Relaxed structures: Ba5Bi3

In Ba5Bi3, one Ba atom in 20 (14-fold site) was replaced by K, Cs or La. All runs used one cell of 32 atoms, in which the atoms and the lattice relaxed.

Ba5Bi3 (P63/mcm), relaxed in r2SCAN+D3(BJ)-ATM:
{"group": "P6_3/mcm", "cell": {"a": 10.228, "c": 7.882}, "sites": [["Ba", "4d", "1/3", "2/3", 0], ["Ba", "6g", 0, 0.259, 0.25], ["Bi", "6g", 0, 0.3887, 0.75]]}

K substituting for Ba (14-fold site) in Ba5Bi3 (P63/mcm), 1 in 20, relaxed in r2SCAN:
{"group": "P312", "cell": {"a": 10.317, "c": 15.74}, "sites": [["Ba", "1d", "1/3", "2/3", 0.5], ["Ba", "1e", "2/3", "1/3", 0], ["Ba", "1f", "2/3", "1/3", 0.5], ["Ba", "2h", "1/3", "2/3", 0.2451], ["Ba", "2i", "2/3", "1/3", 0.2499], ["Ba", "6l", 0.0049, 0.2733, 0.1188], ["Ba", "6l", 0.2632, 0.0003, 0.6262], ["Bi", "6l", 0.0013, 0.3871, 0.3749], ["Bi", "6l", 0.384, 0.0068, 0.8733], ["K", "1c", "1/3", "2/3", 0]]}

K substituting for Ba (14-fold site) in Ba5Bi3 (P63/mcm), 1 in 20, relaxed in PBEsol:
{"group": "P312", "cell": {"a": 10.185, "c": 15.325}, "sites": [["Ba", "1d", "1/3", "2/3", 0.5], ["Ba", "1e", "2/3", "1/3", 0], ["Ba", "1f", "2/3", "1/3", 0.5], ["Ba", "2h", "1/3", "2/3", 0.2455], ["Ba", "2i", "2/3", "1/3", 0.2502], ["Ba", "6l", 0.0046, 0.2734, 0.12], ["Ba", "6l", 0.2639, 0.0004, 0.6265], ["Bi", "6l", 0.0013, 0.3873, 0.375], ["Bi", "6l", 0.3844, 0.0065, 0.873], ["K", "1c", "1/3", "2/3", 0]]}

K substituting for Ba (14-fold site) in Ba5Bi3 (P63/mcm), 1 in 20, relaxed in r2SCAN+D3(BJ)-ATM:
{"group": "P312", "cell": {"a": 10.276, "c": 15.569}, "sites": [["Ba", "1d", "1/3", "2/3", 0.5], ["Ba", "1e", "2/3", "1/3", 0], ["Ba", "1f", "2/3", "1/3", 0.5], ["Ba", "2h", "1/3", "2/3", 0.2448], ["Ba", "2i", "2/3", "1/3", 0.25], ["Ba", "6l", 0.0047, 0.2726, 0.1192], ["Ba", "6l", 0.2626, 0.0003, 0.6262], ["Bi", "6l", 0.0012, 0.387, 0.3749], ["Bi", "6l", 0.3841, 0.0065, 0.8733], ["K", "1c", "1/3", "2/3", 0]]}

Cs substituting for Ba (14-fold site) in Ba5Bi3 (P63/mcm), 1 in 20, relaxed in r2SCAN:
{"group": "P312", "cell": {"a": 10.347, "c": 15.81}, "sites": [["Ba", "1d", "1/3", "2/3", 0.5], ["Ba", "1e", "2/3", "1/3", 0], ["Ba", "1f", "2/3", "1/3", 0.5], ["Ba", "2h", "1/3", "2/3", 0.2472], ["Ba", "2i", "2/3", "1/3", 0.2514], ["Ba", "6l", 0.005, 0.273, 0.1214], ["Ba", "6l", 0.264, 0.001, 0.6261], ["Bi", "6l", 0.0022, 0.3872, 0.3758], ["Bi", "6l", 0.3854, 0.0116, 0.8693], ["Cs", "1c", "1/3", "2/3", 0]]}

Cs substituting for Ba (14-fold site) in Ba5Bi3 (P63/mcm), 1 in 20, relaxed in PBEsol:
{"group": "P312", "cell": {"a": 10.213, "c": 15.378}, "sites": [["Ba", "1d", "1/3", "2/3", 0.5], ["Ba", "1e", "2/3", "1/3", 0], ["Ba", "1f", "2/3", "1/3", 0.5], ["Ba", "2h", "1/3", "2/3", 0.2471], ["Ba", "2i", "2/3", "1/3", 0.2519], ["Ba", "6l", 0.0049, 0.2739, 0.1217], ["Ba", "6l", 0.2647, 0.0009, 0.6262], ["Bi", "6l", 0.0022, 0.3874, 0.3757], ["Bi", "6l", 0.3855, 0.0113, 0.8693], ["Cs", "1c", "1/3", "2/3", 0]]}

Cs substituting for Ba (14-fold site) in Ba5Bi3 (P63/mcm), 1 in 20, relaxed in r2SCAN+D3(BJ)-ATM:
{"group": "P312", "cell": {"a": 10.307, "c": 15.63}, "sites": [["Ba", "1d", "1/3", "2/3", 0.5], ["Ba", "1e", "2/3", "1/3", 0], ["Ba", "1f", "2/3", "1/3", 0.5], ["Ba", "2h", "1/3", "2/3", 0.2469], ["Ba", "2i", "2/3", "1/3", 0.2516], ["Ba", "6l", 0.0051, 0.273, 0.1213], ["Ba", "6l", 0.2635, 0.001, 0.6259], ["Bi", "6l", 0.0022, 0.387, 0.3757], ["Bi", "6l", 0.385, 0.0115, 0.8695], ["Cs", "1c", "1/3", "2/3", 0]]}

La substituting for Ba (14-fold site) in Ba5Bi3 (P63/mcm), 1 in 20, relaxed in r2SCAN:
{"group": "P312", "cell": {"a": 10.202, "c": 15.94}, "sites": [["Ba", "1d", "1/3", "2/3", 0.5], ["Ba", "1e", "2/3", "1/3", 0], ["Ba", "1f", "2/3", "1/3", 0.5], ["Ba", "2h", "1/3", "2/3", 0.249], ["Ba", "2i", "2/3", "1/3", 0.2488], ["Ba", "6l", 0.0012, 0.2551, 0.6246], ["Ba", "6l", 0.2556, 0.0037, 0.1236], ["Bi", "6l", 0.0123, 0.4002, 0.8831], ["Bi", "6l", 0.3933, 0.0019, 0.3728], ["La", "1c", "1/3", "2/3", 0]]}

La substituting for Ba (14-fold site) in Ba5Bi3 (P63/mcm), 1 in 20, relaxed in PBEsol:
{"group": "P312", "cell": {"a": 10.1, "c": 15.373}, "sites": [["Ba", "1d", "1/3", "2/3", 0.5], ["Ba", "1e", "2/3", "1/3", 0], ["Ba", "1f", "2/3", "1/3", 0.5], ["Ba", "2h", "1/3", "2/3", 0.2481], ["Ba", "2i", "2/3", "1/3", 0.2477], ["Ba", "6l", 0.0012, 0.2595, 0.625], ["Ba", "6l", 0.259, 0.0034, 0.1238], ["Bi", "6l", 0.0114, 0.3975, 0.8825], ["Bi", "6l", 0.3908, 0.0018, 0.3732], ["La", "1c", "1/3", "2/3", 0]]}

La substituting for Ba (14-fold site) in Ba5Bi3 (P63/mcm), 1 in 20, relaxed in r2SCAN+D3(BJ)-ATM:
{"group": "P312", "cell": {"a": 10.166, "c": 15.747}, "sites": [["Ba", "1d", "1/3", "2/3", 0.5], ["Ba", "1e", "2/3", "1/3", 0], ["Ba", "1f", "2/3", "1/3", 0.5], ["Ba", "2h", "1/3", "2/3", 0.2491], ["Ba", "2i", "2/3", "1/3", 0.2486], ["Ba", "6l", 0.0012, 0.2554, 0.6246], ["Ba", "6l", 0.2556, 0.0037, 0.124], ["Bi", "6l", 0.0119, 0.3995, 0.8825], ["Bi", "6l", 0.3926, 0.0019, 0.373], ["La", "1c", "1/3", "2/3", 0]]}
